SnCd4S2Te3 (I4mm)

SnCd4S2Te3 was derived from SnGe4S2Te3 (I4mm; itself made from GeTe by substitution) by replacing Ge by Cd.

Method
VASP relaxed the cell in r2SCAN, with PBE PAW potentials (S, Cd, Sn_d, Te), a 500 eV cutoff, Gaussian smearing of 0.1 eV. A copy was also relaxed with PBEsol (VASP) and the machine-learned potential PET-OMAD-S.

Computing times, on virtual CPUs of a shared AMD EPYC server
Method | k-points | One run
r2SCAN (VASP) | 8×8×8 | 5.1 min on 6 CPUs
PBEsol (VASP) | 8×8×8 | 5.1 min on 2 CPUs
PET-OMAD-S | n/a | under 1 s on 1 CPU
One run is the wall time to compute the 10-atom cell from scratch, at fixed geometry with those k-points, plus any analysis of its bands, orbitals and charges, which differs between methods.

A machine-learned potential finds that this structure, once disturbed, distorts and gains at least 81 meV per atom. The formation energy's elemental references include the S8 molecule. The density of states is a broadened average over interpolated bands, and can be 20% or more from the value at the Fermi level itself.

Properties
Property | r2SCAN | PBEsol | PET-OMAD-S
Formation energy (eV/atom) | −0.431 | −0.313 | −0.324
Volume per atom (Å³) | 26.18 | 25.21 | 25.08
Density of states at E_F (states/eV per atom) | 0.16 | 0.22 | n/a

It has no band gap in r2SCAN.

Stability
At 0 K, PET-OMAD-S finds it unstable, with imaginary vibration at the zone centre (down to 88i cm⁻¹).

Structure
The crystal is tetragonal (I4mm). Its primitive cell in JSON:
{"lattice_angstrom": [[0.0, -4.2457, 0.0], [-4.2457, 0.0, 0.0], [2.1228, -2.1228, -14.5241]], "species": ["S", "S", "Cd", "Cd", "Cd", "Cd", "Sn", "Te", "Te", "Te"], "fractional": [[0.2954, 0.7046, 0.4092], [0.7046, 0.2954, 0.5909], [0.0017, 0.9983, 0.9966], [0.7917, 0.2083, 0.4165], [0.2065, 0.7935, 0.587], [0.6102, 0.3898, 0.7796], [0.3885, 0.6115, 0.223], [0.8922, 0.1078, 0.2156], [0.1079, 0.8921, 0.7841], [0.5013, 0.4987, 0.9975]]}